Relaxed structures: Ru4IrCu3Al6

The amount of Ga in Ru4IrCu3Al6 was varied, by putting it in place of one Al atom (site 3 of 6) in cells of 28 and 14 atoms. In each cell the atoms and the lattice relaxed.

Ga substituting for Al (site 3 of 6) in Ru4IrCu3Al6 (Amm2), 8.33% Ga, relaxed in r2SCAN:
28
Lattice="-0.0003 4.1266 3.0165 -0.0003 4.1266 -3.0165 -14.7877 -2.0623 0" pbc="T T T"
Ru -12.69 2.064 -1.508
Ru -8.31 2.064 -1.508
Cu -3.977 2.063 -1.509
Ru -0.114 2.063 -1.508
Ru -10.57 4.128 -1.506
Cu -6.528 4.129 -1.522
Cu -2.195 4.126 -1.507
Al -12.688 0.001 0
Al -8.584 0 0
Ga -4.4 0.001 0
Al -14.711 2.064 0
Al -10.585 2.064 0
Ir -6.118 2.08 0
Al -2.035 2.077 0
Al -12.69 4.127 0
Al -8.569 4.127 0
Al -4.438 4.127 0
Al -14.713 6.19 0
Al -10.585 6.192 0
Ir -6.118 6.177 0
Al -2.035 6.175 0
Ru -12.69 2.064 1.508
Ru -8.31 2.064 1.508
Cu -3.977 2.063 1.509
Ru -0.114 2.063 1.508
Ru -10.57 4.128 1.506
Cu -6.528 4.129 1.522
Cu -2.195 4.126 1.507

Ga substituting for Al (site 3 of 6) in Ru4IrCu3Al6 (Amm2), 8.33% Ga, relaxed in PBEsol:
28
Lattice="-0.0005 4.1238 3.0031 -0.0005 4.1238 -3.0031 -14.7639 -2.06 0" pbc="T T T"
Ru -12.664 2.063 -1.502
Ru -8.301 2.063 -1.502
Cu -3.974 2.062 -1.502
Ru -0.101 2.061 -1.501
Ru -10.555 4.125 -1.499
Cu -6.525 4.127 -1.518
Cu -2.193 4.123 -1.501
Al -12.668 0.001 0
Al -8.561 0.001 0
Ga -4.402 0.001 0
Al -14.693 2.063 0
Al -10.561 2.062 0
Ir -6.111 2.081 0
Al -2.032 2.074 0
Al -12.67 4.125 0
Al -8.543 4.125 0
Al -4.441 4.125 0
Al -14.696 6.187 0
Al -10.561 6.188 0
Ir -6.111 6.172 0
Al -2.033 6.172 0
Ru -12.664 2.063 1.502
Ru -8.301 2.063 1.502
Cu -3.974 2.062 1.502
Ru -0.101 2.061 1.501
Ru -10.555 4.125 1.499
Cu -6.525 4.127 1.518
Cu -2.193 4.123 1.501

Ga substituting for Al (site 3 of 6) in Ru4IrCu3Al6 (Amm2), 16.7% Ga, relaxed in r2SCAN:
14
Lattice="0 0 -3.0202 0 4.1257 0 14.7915 -2.0628 0" pbc="T T T"
Ru 2.097 0 -1.51
Ru 6.477 0 -1.51
Cu 10.812 0 -1.51
Ru 14.673 0 -1.51
Ru 4.219 2.063 -1.51
Cu 8.258 2.063 -1.51
Cu 12.609 2.063 -1.51
Al 0.082 0 0
Al 4.201 0 0
Ir 8.665 0 0
Al 12.759 0 0
Al 2.101 2.063 0
Al 6.211 2.063 0
Ga 10.378 2.063 0

Ga substituting for Al (site 3 of 6) in Ru4IrCu3Al6 (Amm2), 16.7% Ga, relaxed in PBEsol:
14
Lattice="0 0 -3.0086 0 4.1211 0 14.7601 -2.0606 0" pbc="T T T"
Ru 2.097 0 -1.504
Ru 6.459 0 -1.504
Cu 10.784 0 -1.504
Ru 14.651 0 -1.504
Ru 4.21 2.061 -1.504
Cu 8.238 2.061 -1.504
Cu 12.58 2.061 -1.504
Al 0.076 0 0
Al 4.199 0 0
Ir 8.644 0 0
Al 12.728 0 0
Al 2.096 2.061 0
Al 6.21 2.061 0
Ga 10.348 2.061 0
